Orthorhombic ScY2AlN4 from first principles

ScY2AlN4 was modelled from ScIn2AlN4 (Cmmm; itself made from ScN by substitution) by replacing In by Y.

The geometry is from PBEsol (VASP, 520 eV cutoff) under symmetry constraints. Single-point runs followed with PBE (GPAW). Values from the machine-learned potential PET-OMAD-S and r2SCAN (VASP) follow a separate relaxation.

Computing times, on virtual CPUs of a shared server
Method | k-points | One run
PBEsol (VASP) | 7×7×12 | not given
PBE (GPAW) | 7×7×12 | 31 min on 4 CPUs
r2SCAN (VASP) | 7×7×12 | not given
PET-OMAD-S | n/a | under 1 s on 1 CPU
One run is the wall time to compute the 8-atom cell from scratch, at fixed geometry with those k-points, plus any analysis of its bands, orbitals and charges, which differs between methods.

A machine-learned potential finds that this structure, once disturbed, distorts and gains at least 26 meV per atom.

Property | PBEsol | PET-OMAD-S | r2SCAN | PBE
Band gap (eV) | 0.30 | n/a | 0.83 | 0.42
Formation energy (eV/atom) | −1.551 | −1.555 | n/a | n/a
Volume per atom (Å³) | 12.40 | 12.37 | 12.65 | n/a
Bulk modulus (GPa) | n/a | 172 | n/a | n/a
Highest TO phonon at Γ (cm⁻¹) | 666 | 676 | 680 | n/a

In PBEsol the gap is direct; the valence edge is mainly N p; the conduction edge is mainly Y d and Sc d.

At 0 K, PBEsol finds it unstable, with imaginary vibration at the zone centre (down to 214i cm⁻¹).

The crystal is orthorhombic (Cmmm). Its primitive cell in POSCAR format:
ScY2AlN4
1.0
3.252 -4.7006 0
3.252 4.7006 0
0 0 3.2459
N Al Sc Y
4 1 1 2
Direct
0.2343 0.7657 0
0.7657 0.2343 0
0.2746 0.2746 0.5
0.7254 0.7254 0.5
0.5 0.5 0
0 0 0
0 0.5 0.5
0.5 0 0.5

Y has 6 N at 2.30 to 2.36 Å; Sc has 6 N at 2.20 to 2.41 Å; Al has 6 N at 2.19 to 2.50 Å.